Relaxed structures: Ta5Pt

In Ta5Pt, every Ta atom was replaced by Ti, V, Nb or W. Each began in the structure of Ta5Pt, and the atoms and the lattice relaxed within its symmetry.

Ta5Pt (Cmmm), relaxed in PBEsol (our DFT code):
{"group": "Cmmm", "cell": {"a": 4.582, "b": 13.442, "c": 3.325}, "sites": [["Pt", "2c", 0, 0.5, 0.5], ["Ta", "2a", 0, 0, 0], ["Ta", "4i", 0, 0.3328, 0], ["Ta", "4j", 0, 0.1643, 0.5]]}

Ta5Pt (Cmmm), relaxed in BEEF-vdW (VASP):
{"group": "Cmmm", "cell": {"a": 4.65, "b": 13.628, "c": 3.361}, "sites": [["Pt", "2c", 0, 0.5, 0.5], ["Ta", "2a", 0, 0, 0], ["Ta", "4i", 0, 0.3327, 0], ["Ta", "4j", 0, 0.1648, 0.5]]}

Ta5Pt (Cmmm), relaxed in HSE06 (our DFT code):
{"group": "Cmmm", "cell": {"a": 4.64, "b": 13.492, "c": 3.33}, "sites": [["Pt", "2c", 0, 0.5, 0.5], ["Ta", "2a", 0, 0, 0], ["Ta", "4i", 0, 0.3327, 0], ["Ta", "4j", 0, 0.1646, 0.5]]}

Ta5Pt (Cmmm), relaxed in WC (SIESTA):
{"group": "Cmmm", "cell": {"a": 4.593, "b": 13.466, "c": 3.329}, "sites": [["Pt", "2c", 0, 0.5, 0.5], ["Ta", "2a", 0, 0, 0], ["Ta", "4i", 0, 0.3328, 0], ["Ta", "4j", 0, 0.1644, 0.5]]}

Ti5Pt (Cmmm), relaxed in PBEsol (our DFT code):
{"group": "Cmmm", "cell": {"a": 4.289, "b": 13.485, "c": 3.306}, "sites": [["Pt", "2c", 0, 0.5, 0.5], ["Ti", "2a", 0, 0, 0], ["Ti", "4i", 0, 0.3421, 0], ["Ti", "4j", 0, 0.1766, 0.5]]}

Ti5Pt (Cmmm), relaxed in r2SCAN (our DFT code):
{"group": "Cmmm", "cell": {"a": 4.34, "b": 13.733, "c": 3.302}, "sites": [["Pt", "2c", 0, 0.5, 0.5], ["Ti", "2a", 0, 0, 0], ["Ti", "4i", 0, 0.3431, 0], ["Ti", "4j", 0, 0.1777, 0.5]]}

Ti5Pt (Cmmm), relaxed in HSE06 (our DFT code):
{"group": "Cmmm", "cell": {"a": 4.331, "b": 13.786, "c": 3.282}, "sites": [["Pt", "2c", 0, 0.5, 0.5], ["Ti", "2a", 0, 0, 0], ["Ti", "4i", 0, 0.3417, 0], ["Ti", "4j", 0, 0.1798, 0.5]]}

V5Pt (Cmmm), relaxed in PBEsol (our DFT code):
{"group": "Cmmm", "cell": {"a": 4.284, "b": 12.265, "c": 3.012}, "sites": [["Pt", "2c", 0, 0.5, 0.5], ["V", "2a", 0, 0, 0], ["V", "4i", 0, 0.3251, 0], ["V", "4j", 0, 0.1645, 0.5]]}

V5Pt (Cmmm), relaxed in HSE06 (our DFT code):
{"group": "Cmmm", "cell": {"a": 4.351, "b": 12.202, "c": 2.996}, "sites": [["Pt", "2c", 0, 0.5, 0.5], ["V", "2a", 0, 0, 0], ["V", "4i", 0, 0.3237, 0], ["V", "4j", 0, 0.1646, 0.5]]}

Nb5Pt (Cmmm), unstable to distortion according to a learned potential, relaxed in PBEsol (our DFT code):
{"group": "Cmmm", "cell": {"a": 4.579, "b": 13.44, "c": 3.312}, "sites": [["Nb", "2a", 0, 0, 0], ["Nb", "4i", 0, 0.3321, 0], ["Nb", "4j", 0, 0.1629, 0.5], ["Pt", "2c", 0, 0.5, 0.5]]}

Nb5Pt (Cmmm), unstable to distortion according to a learned potential, relaxed in HSE06 (our DFT code):
{"group": "Cmmm", "cell": {"a": 4.621, "b": 13.523, "c": 3.304}, "sites": [["Nb", "2a", 0, 0, 0], ["Nb", "4i", 0, 0.3317, 0], ["Nb", "4j", 0, 0.163, 0.5], ["Pt", "2c", 0, 0.5, 0.5]]}

W5Pt (Cmmm), unstable to distortion according to a learned potential, relaxed in PBEsol (our DFT code):
{"group": "Cmmm", "cell": {"a": 4.331, "b": 13.018, "c": 3.323}, "sites": [["Pt", "2c", 0, 0.5, 0.5], ["W", "2a", 0, 0, 0], ["W", "4i", 0, 0.3307, 0], ["W", "4j", 0, 0.1614, 0.5]]}

W5Pt (Cmmm), unstable to distortion according to a learned potential, relaxed in BEEF-vdW (VASP):
{"group": "Cmmm", "cell": {"a": 4.409, "b": 13.245, "c": 3.322}, "sites": [["Pt", "2c", 0, 0.5, 0.5], ["W", "2a", 0, 0, 0], ["W", "4i", 0, 0.3306, 0], ["W", "4j", 0, 0.1622, 0.5]]}

W5Pt (Cmmm), unstable to distortion according to a learned potential, relaxed in r2SCAN (our DFT code):
{"group": "Cmmm", "cell": {"a": 4.368, "b": 13.145, "c": 3.307}, "sites": [["Pt", "2c", 0, 0.5, 0.5], ["W", "2a", 0, 0, 0], ["W", "4i", 0, 0.3308, 0], ["W", "4j", 0, 0.1619, 0.5]]}

W5Pt (Cmmm), unstable to distortion according to a learned potential, relaxed in HSE06 (our DFT code):
{"group": "Cmmm", "cell": {"a": 4.376, "b": 13.16, "c": 3.28}, "sites": [["Pt", "2c", 0, 0.5, 0.5], ["W", "2a", 0, 0, 0], ["W", "4i", 0, 0.3313, 0], ["W", "4j", 0, 0.1622, 0.5]]}

W5Pt (Cmmm), unstable to distortion according to a learned potential, relaxed in WC (SIESTA):
{"group": "Cmmm", "cell": {"a": 4.352, "b": 13.069, "c": 3.331}, "sites": [["Pt", "2c", 0, 0.5, 0.5], ["W", "2a", 0, 0, 0], ["W", "4i", 0, 0.3307, 0], ["W", "4j", 0, 0.1616, 0.5]]}

V5Pt (Cmmm), held on the lattice of Ta5Pt, spin-polarized, relaxed in PBEsol (our DFT code):
{"group": "Cmmm", "cell": {"a": 4.582, "b": 13.442, "c": 3.325}, "sites": [["Pt", "2c", 0, 0.5, 0.5], ["V", "2a", 0, 0, 0], ["V", "4i", 0, 0.3258, 0], ["V", "4j", 0, 0.1686, 0.5]]}

V5Pt (Cmmm), held on the lattice of Ta5Pt, spin-polarized, relaxed in r2SCAN (our DFT code) (doubtful):
{"group": "Cmmm", "cell": {"a": 4.62, "b": 13.52, "c": 3.339}, "sites": [["Pt", "2c", 0, 0.5, 0.5], ["V", "2a", 0, 0, 0], ["V", "4i", 0, 0.3265, 0], ["V", "4j", 0, 0.1643, 0.5]]}
